Crystal record: W3Te4 (P63/m)

This crystal was derived from Nb3Se4 (P63/m) by replacing Nb by Sb, then replacing Se by Te, then replacing Sb by W.

How was it computed?
We optimised the atoms and lattice with plane-wave r2SCAN in our DFT code, keeping the symmetry. For comparison we relaxed it with the hybrid HSE06 (our DFT code), PBEsol (GPAW) and the hybrid HSEsol (our DFT code).

Computing times, on virtual CPUs of a shared AMD EPYC server
Method | k-points | One run
r2SCAN (our DFT code) | 3×3×7 | 72 s on 1 CPU
r2SCAN (VASP) | 3×3×7 | not given
PBEsol (GPAW) | 3×3×7 | not given
rMS-RPBEl (VASP) | 3×3×7 | not given
r2SCAN+SOC (our DFT code) | 3×3×7 | 2.8 min on 8 CPUs
HSE06 (our DFT code) | 3×3×7 | 67 s on 6 CPUs
HSEsol (our DFT code) | 3×3×7 | 60 s on 6 CPUs
One run is the wall time to compute the 14-atom cell from scratch, at fixed geometry with those k-points, plus any analysis of its bands, orbitals and charges, which differs between methods.

HSE06 tends to make a metal's bands too wide and its moments too large, so a GGA is often nearer to measurement. HSEsol tends to make a metal's bands too wide and its moments too large, so a GGA is often nearer to measurement. HSEsol is HSE06's screened hybrid on PBEsol in place of PBE. The density of states is a broadened average over interpolated bands, and can be 20% or more from the value at the Fermi level itself.

Where are the atoms?
{"space_group": "P63/m (No. 176)", "abc_angstrom": [10.579, 10.579, 3.542], "angles": [90, 90, 120], "sites": [["Te", "2c", 0.3333, 0.6667, 0.25], ["Te", "6h", 0.3275, 0.2639, 0.25], ["W", "6h", 0.4864, 0.087, 0.25]]}

What does the calculation predict?
Property | r2SCAN | HSE06 | PBEsol | HSEsol
Formation energy (eV/atom) | 0.268 | 0.246 | 0.215 | n/a
Volume per atom (Å³) | 24.52 | 23.80 | 23.20 | 23.08
Density of states within 0.4 eV of E_F (states/eV per atom) | 0.56 | 0.42 | 0.57 | 0.40
Highest phonon at Γ (cm⁻¹) | n/a | 211 | n/a | n/a

It has no band gap in r2SCAN, and the states at the Fermi level are mainly W d. It has none in HSE06 or HSEsol either. The machine-learned potential SevenNet-0 has no result, as it relaxes the parent to another structure.

What is known of its stability?
At 0 K, LDA in our DFT code finds no imaginary vibration at the zone centre. In r2SCAN it is unstable against its elements.